Monoclinic Ta4CS5 from first principles

The starting structure is a calculated one from the Alexandria database (agm003656816).

How was it computed?
The geometry is from r2SCAN (VASP, 520 eV cutoff) under symmetry constraints. Values from PBEsol (GPAW) and the machine-learned potential PET-OMAD-S follow a separate relaxation.

Computing times, on virtual CPUs of a shared Intel Xeon server
Method | k-points | One run
r2SCAN (VASP) | 9×5×9 | not given
r2SCAN (GPAW) | 9×5×9 | 10 min on 8 CPUs
PBEsol (GPAW) | 9×5×9 | 3.3 min on 8 CPUs
MS1 (VASP) | 9×5×9 | not given
PET-OMAD-S | n/a | under 1 s on 1 CPU
One run is the wall time to compute the 10-atom cell from scratch, at fixed geometry with those k-points, plus any analysis of its bands, orbitals and charges, which differs between methods.

The formation energy's elemental references include diamond-cubic C and the S8 molecule. The density of states is a broadened average over interpolated bands, and can be 20% or more from the value at the Fermi level itself.

What does the calculation predict?
Property | Method and value
Formation energy (eV/atom) | r2SCAN gives −1.110, PBEsol gives −1.055, PET-OMAD-S gives −1.059
Volume per atom (Å³) | r2SCAN gives 17.29, PBEsol gives 16.61, PET-OMAD-S gives 16.51
Bulk modulus (GPa) | PET-OMAD-S gives 99
Density of states at E_F (states/eV per atom) | r2SCAN gives 0.18, PBEsol gives 0.19

It has no band gap in r2SCAN, and the states at the Fermi level are mainly Ta d.

What is known of its stability?
At 0 K, PET-OMAD-S finds no imaginary vibration in a supercell of 80 atoms.

Where are the atoms?
Monoclinic, C2/m (No. 12), with a = 15.275 Å, b = 3.371 Å, c = 6.905 Å, β = 103.4°
C 2a (0, 0, 0)
S 2c (0, 0, 1/2), 4i (0.3290, 0, 0.166), 4i (0.3380, 0, 0.661)
Ta 4i (0.1414, 0, 0.075), 4i (0.4988, 0, 0.211)